Relaxed structures: LiAgF2

In LiAgF2, every Ag atom was replaced by K, Cu, In or Au. Each began in the structure of LiAgF2, and the atoms and the lattice relaxed within its symmetry.

LiKF2 (P4/mmm), unstable to distortion according to a learned potential, relaxed in PBE (Quantum ESPRESSO):
{"group": "P4/mmm", "cell": {"a": 3.547, "c": 4.991}, "sites": [["F", "1b", 0, 0, 0.5], ["F", "1c", 0.5, 0.5, 0], ["K", "1a", 0, 0, 0], ["Li", "1d", 0.5, 0.5, 0.5]]}

LiKF2 (P4/mmm), held on the lattice of LiAgF2, relaxed in PBE (Quantum ESPRESSO):
{"group": "P4/mmm", "cell": {"a": 3.402, "c": 4.755}, "sites": [["F", "1b", 0, 0, 0.5], ["F", "1c", 0.5, 0.5, 0], ["K", "1a", 0, 0, 0], ["Li", "1d", 0.5, 0.5, 0.5]]}
